Relaxed structures: Ti2Sn2MoSe10

In a sheet of Ti2Sn2MoSe10, every Mo atom was replaced by W or Re. Each began in the structure of Ti2Sn2MoSe10, and the atoms and the in-plane lattice relaxed within its symmetry.

A sheet of Ti2Sn2MoSe10, relaxed in PBE (Quantum ESPRESSO):
15
Lattice="9.7972 -0.0227 0 -2.0534 6.0243 0 0 0 16.2124" pbc="T T F"
Se 1.381 1.677 6.496
Se 4.731 2.621 6.496
Se 7.941 0.351 6.605
Se -1.295 4.133 6.587
Se 2.013 5.203 6.566
Mo 0.313 0.107 8.106
Ti 3.381 1.153 8.106
Sn 6.92 2.359 8.106
Ti 0.71 3.604 8.106
Sn 4.235 4.806 8.106
Se -0.554 1.961 9.625
Se 2.718 3.134 9.647
Se 6.502 4.572 9.608
Se 5.347 0.814 9.716
Se 0.065 5.54 9.716

A sheet of Ti2Sn2WSe10, relaxed in PBE (Quantum ESPRESSO):
15
Lattice="9.836 -0.0173 0 -2.0582 6.0384 0 0 0 16.2425" pbc="T T F"
Se 1.389 1.673 6.514
Se 4.748 2.625 6.519
Se 7.986 0.345 6.619
Se -1.291 4.145 6.621
Se 2.022 5.216 6.576
W 0.292 0.1 8.121
Ti 3.393 1.156 8.121
Sn 6.934 2.364 8.121
Ti 0.749 3.625 8.121
Sn 4.247 4.817 8.121
Se -0.549 1.968 9.622
Se 6.535 4.604 9.623
Se 5.363 0.821 9.723
Se 2.729 3.143 9.666
Se 0.063 5.562 9.728

A sheet of Ti2Sn2ReSe10, spin-polarized, relaxed in PBE (Quantum ESPRESSO):
15
Lattice="9.7292 -0.0167 0 -2.0356 5.972 0 0 0 16.2302" pbc="T T F"
Se 1.354 1.692 6.469
Se 4.694 2.605 6.517
Se 7.941 0.381 6.62
Se -1.318 4.118 6.614
Se 2.012 5.173 6.563
Re 0.359 0.122 8.115
Ti 3.225 1.099 8.115
Sn 6.842 2.332 8.115
Ti 0.731 3.582 8.115
Sn 4.234 4.776 8.115
Se -0.564 1.906 9.617
Se 6.521 4.548 9.61
Se 5.307 0.804 9.714
Se 2.717 3.104 9.667
Se 0.07 5.46 9.761
